TaNbS2 (P-31m)

This crystal was modelled from NbS (P63/mmc) by replacing 50% of the Nb by Ta in an ordered pattern.

Structure relaxed by r2SCAN in our DFT code. Relaxed separately: the hybrid HSE06 (our DFT code), PBEsol (our DFT code) and the machine-learned potential PET-OMat-S.

Computing times, on virtual CPUs of a shared AMD EPYC server
Method | k-points | One run
r2SCAN (our DFT code) | 6×6×5 | 42 s on 1 CPU
r2SCAN (VASP) | 6×6×5 | not given
PBEsol (our DFT code) | 6×6×5 | 26 s on 1 CPU
rSCAN (Quantum ESPRESSO) | 6×6×5 | not given
HSE06 (our DFT code) | 6×6×5 | 60 s on 6 CPUs
PET-OMat-S | n/a | under 1 s on 1 CPU
One run is the wall time to compute the 12-atom cell from scratch, at fixed geometry with those k-points, plus any analysis of its bands, orbitals and charges, which differs between methods.

The formation energy's elemental references include the S8 molecule. HSE06 tends to make a metal's bands too wide and its moments too large, so a GGA is often nearer to measurement. The density of states is a broadened average over interpolated bands, and can be 20% or more from the value at the Fermi level itself.

The crystal is trigonal (P-31m). Its primitive cell in POSCAR format:
TaNbS2
1.0
-4.9087 2.8341 0
-4.9087 -2.8341 0
0 0 6.6572
S Ta Nb
6 3 3
Direct
0.3333 0.6667 0.2508
0.6667 0 0.2508
0 0.3333 0.2508
0 0.6667 0.7492
0.3333 0 0.7492
0.6667 0.3333 0.7492
0 0 0
0.3333 0.3333 0.5
0.6667 0.6667 0.5
0.3333 0.3333 0
0.6667 0.6667 0
0 0 0.5

Method | Formation energy (eV/atom) | Volume per atom (Å³) | Bulk modulus (GPa) | Density of states within 0.4 eV of E_F (states/eV per atom)
r2SCAN | −0.959 | 15.44 | n/a | 0.58
HSE06 | −0.953 | 15.17 | 210 | 0.48
PBEsol | −1.008 | 15.03 | 209 | 0.58
PET-OMat-S | −0.802 | 15.51 | 183 | n/a

It has no band gap in r2SCAN, and the states at the Fermi level are mainly Nb d and Ta d. It has none in HSE06 either.

At 0 K, r2SCAN finds no imaginary vibration at the zone centre.